Relaxed structures: AgZn2GaO4

Hydrostatic pressure was applied to AgZn2GaO4. The atoms and the lattice relaxed at each pressure.

AgZn2GaO4 (I-42m), relaxed in HSE06 (VASP):
{"group": "I-42m", "cell": {"a": 4.845, "c": 8.704}, "sites": [["Ag", "2a", 0, 0, 0], ["Ga", "2b", 0, 0, 0.5], ["O", "8i", 0.2089, 0.2089, 0.6348], ["Zn", "4d", 0, 0.5, 0.25]]}

AgZn2GaO4 (I-42m), relaxed in PBEsol (VASP):
{"group": "I-42m", "cell": {"a": 4.808, "c": 8.693}, "sites": [["Ag", "2a", 0, 0, 0], ["Ga", "2b", 0, 0, 0.5], ["O", "8i", 0.2113, 0.2113, 0.6351], ["Zn", "4d", 0, 0.5, 0.25]]}

AgZn2GaO4 (I-42m), at 4 GPa, relaxed in HSE06 (VASP):
{"group": "I-42m", "cell": {"a": 4.82, "c": 8.542}, "sites": [["Ag", "2a", 0, 0, 0], ["Ga", "2b", 0, 0, 0.5], ["O", "8i", 0.2097, 0.2097, 0.6353], ["Zn", "4d", 0, 0.5, 0.25]]}

AgZn2GaO4 (I-42m), at 4 GPa, relaxed in PBEsol (VASP):
{"group": "I-42m", "cell": {"a": 4.786, "c": 8.526}, "sites": [["Ag", "2a", 0, 0, 0], ["Ga", "2b", 0, 0, 0.5], ["O", "8i", 0.212, 0.212, 0.6356], ["Zn", "4d", 0, 0.5, 0.25]]}

AgZn2GaO4 (I-42m), at 4 GPa, relaxed in r2SCAN (VASP):
{"group": "I-42m", "cell": {"a": 4.833, "c": 8.424}, "sites": [["Ag", "2a", 0, 0, 0], ["Ga", "2b", 0, 0, 0.5], ["O", "8i", 0.2102, 0.2102, 0.6369], ["Zn", "4d", 0, 0.5, 0.25]]}

AgZn2GaO4 (I-42m), at 8 GPa, relaxed in HSE06 (VASP):
{"group": "I-42m", "cell": {"a": 4.814, "c": 8.334}, "sites": [["Ag", "2a", 0, 0, 0], ["Ga", "2b", 0, 0, 0.5], ["O", "8i", 0.2103, 0.2103, 0.636], ["Zn", "4d", 0, 0.5, 0.25]]}

AgZn2GaO4 (I-42m), at 8 GPa, relaxed in PBEsol (VASP):
{"group": "I-42m", "cell": {"a": 4.787, "c": 8.295}, "sites": [["Ag", "2a", 0, 0, 0], ["Ga", "2b", 0, 0, 0.5], ["O", "8i", 0.2126, 0.2126, 0.6363], ["Zn", "4d", 0, 0.5, 0.25]]}

AgZn2GaO4 (I-42m), at 8 GPa, relaxed in r2SCAN (VASP):
{"group": "I-42m", "cell": {"a": 4.846, "c": 8.147}, "sites": [["Ag", "2a", 0, 0, 0], ["Ga", "2b", 0, 0, 0.5], ["O", "8i", 0.2109, 0.2109, 0.638], ["Zn", "4d", 0, 0.5, 0.25]]}

AgZn2GaO4 (I-42m), at 16 GPa, relaxed in HSE06 (VASP):
{"group": "I-42m", "cell": {"a": 4.97, "c": 7.295}, "sites": [["Ag", "2a", 0, 0, 0], ["Ga", "2b", 0, 0, 0.5], ["O", "8i", 0.2114, 0.2114, 0.6409], ["Zn", "4d", 0, 0.5, 0.25]]}

AgZn2GaO4 (I-42m), at 16 GPa, relaxed in PBEsol (VASP):
{"group": "I-42m", "cell": {"a": 5.04, "c": 6.876}, "sites": [["Ag", "2a", 0, 0, 0], ["Ga", "2b", 0, 0, 0.5], ["O", "8i", 0.2133, 0.2133, 0.6439], ["Zn", "4d", 0, 0.5, 0.25]]}

AgZn2GaO4 (I-42m), at 16 GPa, relaxed in r2SCAN (VASP):
{"group": "I-42m", "cell": {"a": 5.062, "c": 6.888}, "sites": [["Ag", "2a", 0, 0, 0], ["Ga", "2b", 0, 0, 0.5], ["O", "8i", 0.2114, 0.2114, 0.6457], ["Zn", "4d", 0, 0.5, 0.25]]}
